Crystal record: GdCuInO4 (I4mm)

The starting structure is that of Gd2CuO4 (I4/mmm), with half of the Gd replaced by In in one ordered arrangement.

Structure relaxed by PBEsol in the program VASP. Relaxed separately: the machine-learned potential MACE-MPA-0.

Computing times, on virtual CPUs of a shared server
Method | k-points | One run
PBEsol (VASP) | 10×10×10 | 2.7 min on 8 CPUs
LAK (VASP) | 10×10×10 | 12 min on 8 CPUs
MACE-MPA-0 | n/a | under 1 s on 1 CPU
One run is the wall time to compute the 7-atom cell from scratch, at fixed geometry with those k-points, plus any analysis of its bands, orbitals and charges, which differs between methods.

A machine-learned potential finds that this structure, once disturbed, distorts and gains at least 46 meV per atom. The density of states is a broadened average over interpolated bands, and can be 20% or more from the value at the Fermi level itself. The orbitals' densities at the program's own Fermi level add up to more than the PBEsol density of states. Two such values in three are over 10% too low, and some by half. PBEsol often misses the gap of magnetic compounds like this one. PBEsol: Without U the 4f levels lie too near the Fermi level. The spins were started parallel, and another order may lie lower. The k-mesh alone can make changes of about 3% in the density of states, so its trend here is hardly resolved.

The crystal is tetragonal (I4mm). Its primitive cell in POSCAR format:
GdCuInO4
1.0
0 -3.831 0
-3.831 0 0
1.9155 -1.9155 -5.734
O Cu In Gd
4 1 1 1
Direct
0.501 0.999 0.9981
0.001 0.499 0.9981
0.7442 0.7558 0.5117
0.2442 0.2558 0.5117
0.0064 0.9936 0.9872
0.6525 0.3475 0.6951
0.3509 0.6491 0.2983

At 0 K, MACE-MPA-0 finds it unstable, with imaginary vibration at the zone centre (down to 73i cm⁻¹).

Method | Formation energy (eV/atom) | Spin moment per atom (μB) | Volume per atom (Å³) | Density of states at E_F (states/eV per atom)
PBEsol | −1.922 | 1.00 | 12.02 | 0.11
MACE-MPA-0 | −1.977 | n/a | 12.49 | n/a

It has no band gap in PBEsol, and the states at the Fermi level are mainly Cu d and O p.